Relaxed structures: Sn2ZnO3

Hydrostatic pressure was applied to Sn2ZnO3. The atoms and the lattice relaxed at each pressure.

Sn2ZnO3 (Cmm2), unstable to distortion according to a learned potential, relaxed in PBE+D3(BJ) (GPAW):
{"group": "Cmm2", "cell": {"a": 5.431, "b": 16.306, "c": 4.622}, "sites": [["O", "4c", 0.25, 0.25, 0.0114], ["O", "8f", 0.2486, 0.4173, 0.0216], ["Sn", "2a", 0, 0, 0.7789], ["Sn", "2b", 0, 0.5, 0.2761], ["Sn", "4e", 0, 0.3352, 0.7748], ["Zn", "4e", 0, 0.1673, 0.1431]]}

Sn2ZnO3 (Cmm2), at 3 GPa, relaxed in r2SCAN+D3(BJ) (VASP):
{"group": "Cmm2", "cell": {"a": 5.324, "b": 15.982, "c": 4.39}, "sites": [["O", "4c", 0.25, 0.25, 0.0159], ["O", "8f", 0.2485, 0.4173, 0.0172], ["Sn", "2a", 0, 0, 0.7639], ["Sn", "2b", 0, 0.5, 0.2801], ["Sn", "4e", 0, 0.3336, 0.7646], ["Zn", "4e", 0, 0.1668, 0.1631]]}

Sn2ZnO3 (Cmm2), at 3 GPa, relaxed in PBE+D3(BJ) (GPAW):
{"group": "Cmm2", "cell": {"a": 5.363, "b": 16.105, "c": 4.338}, "sites": [["O", "4c", 0.25, 0.25, 0.0158], ["O", "8f", 0.2488, 0.4171, 0.0177], ["Sn", "2a", 0, 0, 0.7598], ["Sn", "2b", 0, 0.5, 0.2843], ["Sn", "4e", 0, 0.3337, 0.7593], ["Zn", "4e", 0, 0.1668, 0.1673]]}

Sn2ZnO3 (Cmm2), at 6 GPa, relaxed in r2SCAN+D3(BJ) (VASP):
{"group": "Cmm2", "cell": {"a": 5.276, "b": 15.839, "c": 4.241}, "sites": [["O", "4c", 0.25, 0.25, 0.0159], ["O", "8f", 0.2489, 0.4171, 0.0157], ["Sn", "2a", 0, 0, 0.7542], ["Sn", "2b", 0, 0.5, 0.2847], ["Sn", "4e", 0, 0.3331, 0.7552], ["Zn", "4e", 0, 0.1669, 0.178]]}

Sn2ZnO3 (Cmm2), at 6 GPa, relaxed in PBE+D3(BJ) (GPAW):
{"group": "Cmm2", "cell": {"a": 5.307, "b": 15.935, "c": 4.181}, "sites": [["O", "4c", 0.25, 0.25, 0.0188], ["O", "8f", 0.2492, 0.4169, 0.0141], ["Sn", "2a", 0, 0, 0.7472], ["Sn", "2b", 0, 0.5, 0.2868], ["Sn", "4e", 0, 0.3325, 0.7495], ["Zn", "4e", 0, 0.1664, 0.1864]]}

Sn2ZnO3 (Cmm2), at 9 GPa, relaxed in r2SCAN+D3(BJ) (VASP):
{"group": "Cmm2", "cell": {"a": 5.23, "b": 15.706, "c": 4.136}, "sites": [["O", "4c", 0.25, 0.25, 0.0175], ["O", "8f", 0.2492, 0.417, 0.0132], ["Sn", "2a", 0, 0, 0.7454], ["Sn", "2b", 0, 0.5, 0.2859], ["Sn", "4e", 0, 0.3323, 0.7482], ["Zn", "4e", 0, 0.1665, 0.1922]]}

Sn2ZnO3 (Cmm2), at 9 GPa, relaxed in PBE+D3(BJ) (GPAW):
{"group": "Cmm2", "cell": {"a": 5.258, "b": 15.788, "c": 4.077}, "sites": [["O", "4c", 0.25, 0.25, 0.0208], ["O", "8f", 0.2495, 0.4168, 0.0112], ["Sn", "2a", 0, 0, 0.738], ["Sn", "2b", 0, 0.5, 0.2873], ["Sn", "4e", 0, 0.3316, 0.7422], ["Zn", "4e", 0, 0.1661, 0.2019]]}
